Relaxed structures: PtPdSi

Biaxial strain was applied to PtPdSi in the (001) plane. Positive strain is tensile. Indices refer to the conventional cell of the ordered crystal (Pm). On the hexagonal axes of the simpler crystal in which Pd and Pt aren't told apart, (001) is of the type {10-10}. The atoms and the rest of the lattice relaxed, so that the only stress is the imposed one.

PtPdSi (Pm), +0.75% biaxial strain in the (001) plane, relaxed in PBEsol (VASP):
{"group": "Pm", "cell": {"a": 6.434, "b": 3.546, "c": 6.436, "beta": 119.66}, "sites": [["Pd", "1a", 0.7373, 0, 0.0045], ["Pd", "1a", 0.9993, 0, 0.7312], ["Pd", "1b", 0.988, 0.5, 0.3877], ["Pt", "1a", 0.2671, 0, 0.271], ["Pt", "1b", 0.3824, 0.5, 0.9814], ["Pt", "1b", 0.6177, 0.5, 0.6137], ["Si", "1a", 0.3399, 0, 0.6725], ["Si", "1a", 0.6635, 0, 0.334], ["Si", "1b", 0.0048, 0.5, 0.004]]}

PtPdSi (Pm), +1.5% biaxial strain in the (001) plane, relaxed in PBEsol (VASP):
{"group": "Pm", "cell": {"a": 6.403, "b": 3.573, "c": 6.425, "beta": 119.28}, "sites": [["Pd", "1a", 0.2685, 0, 0.2697], ["Pd", "1a", 0.7337, 0, 0.9958], ["Pd", "1b", 0.6003, 0.5, 0.6118], ["Pt", "1a", 0.9968, 0, 0.7295], ["Pt", "1b", 0.3992, 0.5, 0.0153], ["Pt", "1b", 0.9995, 0.5, 0.3839], ["Si", "1a", 0.3323, 0, 0.6679], ["Si", "1a", 0.6683, 0, 0.3297], ["Si", "1b", 0.0013, 0.5, 0.9963]]}

PtPdSi (Pm), +2.25% biaxial strain in the (001) plane, relaxed in PBEsol (VASP):
{"group": "Pm", "cell": {"a": 6.373, "b": 3.599, "c": 6.375, "beta": 118.36}, "sites": [["Pd", "1a", 0.2693, 0, 0.2714], ["Pd", "1a", 0.7346, 0, 0.9962], ["Pd", "1b", 0.6014, 0.5, 0.6111], ["Pt", "1a", 0.9982, 0, 0.7305], ["Pt", "1b", 0.3966, 0.5, 0.0102], ["Pt", "1b", 0.9923, 0.5, 0.3803], ["Si", "1a", 0.3361, 0, 0.6708], ["Si", "1a", 0.6693, 0, 0.3324], ["Si", "1b", 0.0023, 0.5, 0.997]]}

PtPdSi (Pm), +2.25% biaxial strain in the (001) plane, other dimensions held, relaxed in PBEsol (VASP):
{"group": "Pm", "cell": {"a": 6.502, "b": 3.599, "c": 6.531, "beta": 119.7}, "sites": [["Pd", "1a", 0.737, 0, 0.0056], ["Pd", "1a", 0.9989, 0, 0.7298], ["Pd", "1b", 0.9853, 0.5, 0.3846], ["Pt", "1a", 0.2696, 0, 0.2732], ["Pt", "1b", 0.3777, 0.5, 0.9761], ["Pt", "1b", 0.6201, 0.5, 0.6174], ["Si", "1a", 0.3411, 0, 0.673], ["Si", "1a", 0.6638, 0, 0.335], ["Si", "1b", 0.0066, 0.5, 0.0053]]}
